Crystal record: ScCuSi (P63/mmc)

ScCuSi was built from YCuSi (P63/mmc) by replacing Y by Sc.

Method
Structure relaxed by r2SCAN in our DFT code. Relaxed separately: the hybrid HSE06 (our DFT code), PBEsol (our DFT code) and the machine-learned potential PET-MAD-S 1.6.

Computing times, on virtual CPUs of a shared AMD EPYC server
Method | k-points | One run
r2SCAN (our DFT code) | 10×10×6 | 37 s on 1 CPU
r2SCAN (VASP) | 10×10×6 | not given
PBEsol (our DFT code) | 10×10×6 | 25 s on 1 CPU
rSCAN (VASP) | 10×10×6 | not given
r2SCAN-L (VASP) | 10×10×6 | not given
HSE06 (our DFT code) | 8×8×5 | 64 s on 4 CPUs
PET-MAD-S 1.6 | n/a | under 1 s on 1 CPU
One run is the wall time to compute the 6-atom cell from scratch, at fixed geometry with those k-points, plus any analysis of its bands, orbitals and charges, which differs between methods.

HSE06 tends to make a metal's bands too wide and its moments too large, so a GGA is often nearer to measurement. The density of states is a broadened average over interpolated bands, and can be 20% or more from the value at the Fermi level itself.

Properties
Property | r2SCAN | HSE06 | PBEsol | PET-MAD-S 1.6
Formation energy (eV/atom) | −0.668 | −0.670 | −0.676 | −0.670
Volume per atom (Å³) | 15.88 | 16.01 | 15.43 | 15.80
Bulk modulus (GPa) | n/a | 109 | 115 | 101
Density of states at E_F (states/eV per atom) | 0.40 | 0.26 | 0.47 | n/a
Shear modulus (GPa) | n/a | 74 | 73 | 64
Debye temperature from elasticity (K) | n/a | 519 | 513 | 481
Highest phonon at Γ (cm⁻¹) | 364 | 350 | 365 | 361

It has no band gap in r2SCAN, and the states at the Fermi level are mainly Sc d. It has none in HSE06 either.

Stability
At 0 K, r2SCAN finds it unstable, with imaginary vibration at the zone centre (down to 150i cm⁻¹).

Structure
The crystal is hexagonal (P63/mmc). Its primitive cell in extended XYZ format, in Å:
6
Lattice="2.0167 -3.4976 0 2.0207 3.4953 0 0 0 6.7489" pbc="T T T"
Si 2.019 1.164 5.062
Si 2.018 -1.167 1.687
Cu 2.019 1.164 1.687
Cu 2.018 -1.167 5.062
Sc 0 0 0
Sc 0 0 3.374